Relaxed structures: InN

In InN, every N atom was replaced by P, As or Sb. Each began in the structure of InN, and the atoms and the lattice relaxed within its symmetry.

InP (P63mc), relaxed in LDA (Quantum ESPRESSO):
{"group": "P6_3mc", "cell": {"a": 4.108, "c": 6.747}, "sites": [["In", "2b", "1/3", "2/3", 0.0028], ["P", "2b", "1/3", "2/3", 0.3772]]}

InSb (P63mc), relaxed in LDA (Quantum ESPRESSO):
{"group": "P6_3mc", "cell": {"a": 4.543, "c": 7.479}, "sites": [["In", "2b", "1/3", "2/3", 0.0031], ["Sb", "2b", "1/3", "2/3", 0.3769]]}
